Relaxed structures: InAlPSb

Films of InAlPSb with (11-20) faces were cut to different thicknesses. Each has the bulk's composition, and bare surfaces. Indices refer to the conventional cell of the ordered crystal (P3m1). The in-plane lattice was held at the bulk's, and all atoms relaxed.

The (11-20) surface of InAlPSb (P3m1), 4.2 Å film, relaxed in PBEsol (GPAW):
8
Lattice="6.9528 0 0 0 7.3412 0 0 0 15.124" pbc="T T F"
Sb 0.898 3.752 6.106
P 4.588 6.042 6.408
In 3.437 3.965 7.204
Al 6.72 5.818 7.279
Al 6.72 2.147 7.845
In 3.437 0.294 7.92
P 4.588 2.372 8.716
Sb 0.898 0.081 9.018

The (11-20) surface of InAlPSb (P3m1), 6.4 Å film, relaxed in PBEsol (GPAW):
12
Lattice="6.9528 0 0 0 7.3412 0 0 0 17.248" pbc="T T F"
Sb 0.783 3.454 6.175
P 4.501 6.231 6.387
In 3.395 4.046 6.914
Al 6.689 5.73 6.944
Sb 0.93 0.075 8.624
P 4.527 2.468 8.624
Al 6.931 2.627 8.624
In 3.808 7.297 8.624
In 3.395 4.046 10.334
Al 6.689 5.73 10.304
P 4.501 6.231 10.861
Sb 0.783 3.454 11.073

The (11-20) surface of InAlPSb (P3m1), 8.5 Å film, relaxed in PBEsol (GPAW):
16
Lattice="6.9528 0 0 0 7.3412 0 0 0 19.372" pbc="T T F"
Sb 0.779 3.518 6.079
P 4.486 6.174 6.468
In 3.323 4.034 7.051
Al 6.659 5.685 7.08
Al 6.902 2.559 8.434
P 4.52 2.449 8.626
In 3.731 7.334 8.592
Sb 0.888 0.06 8.705
Sb 0.888 3.731 10.667
P 4.52 6.119 10.746
In 3.731 3.663 10.78
Al 6.902 6.229 10.938
In 3.323 0.363 12.321
Al 6.659 2.014 12.292
P 4.486 2.503 12.904
Sb 0.779 7.189 13.293
